Au6Ag2Ge (Cmmm)

The starting structure is a calculated one from the Alexandria database (agm005630848).

Structure relaxed by r2SCAN in our DFT code. Relaxed separately: PBEsol (our DFT code) and the machine-learned potential PET-OMat-S.

Computing times, on virtual CPUs of a shared AMD EPYC server
Method | k-points | One run
r2SCAN (our DFT code) | 5×5×12 | 90 s on 1 CPU
r2SCAN (VASP) | 5×5×12 | not given
PBEsol (our DFT code) | 5×5×12 | 64 s on 1 CPU
r2SCAN+SOC (our DFT code) | 5×5×12 | 1.8 min on 4 CPUs
HSE06 (our DFT code) | 5×5×11 | 57 s on 8 CPUs
HISS (our DFT code) | 5×5×11 | 61 s on 8 CPUs
PET-OMat-S | n/a | under 1 s on 1 CPU
One run is the wall time to compute the 9-atom cell from scratch, at fixed geometry with those k-points, plus any analysis of its bands, orbitals and charges, which differs between methods.

The density of states is a broadened average over interpolated bands, and can be 20% or more from the value at the Fermi level itself.

The crystal is orthorhombic (Cmmm). Its primitive cell in POSCAR format:
Au6Ag2Ge
1.0
7.0895 -3.9972 0.2936
7.0895 3.9972 0.2936
-0.1175 0 2.8382
Ge Ag Au
1 2 6
Direct
0 0 0.5
0.3161 0.3161 0
0.6839 0.6839 0
0.6719 0.3281 0
0.3281 0.6719 0
0.981 0.3407 0.5
0.019 0.6593 0.5
0.6593 0.019 0.5
0.3407 0.981 0.5

At 0 K, PBEsol finds a vibration that is very soft or unstable. In r2SCAN it is unstable against its elements.

Formation energy (eV/atom): r2SCAN gives 0.036, PBEsol gives 0.022, PET-OMat-S gives 0.000
Volume per atom (Å³): r2SCAN gives 17.90, PBEsol gives 17.34, PET-OMat-S gives 18.38
Density of states at E_F (states/eV per atom): r2SCAN gives 0.31, PBEsol gives 0.32
Highest phonon at Γ (cm⁻¹): PBEsol gives 168, PET-OMat-S gives 149

It has no band gap in r2SCAN. It has none in HSE06 or HISS either.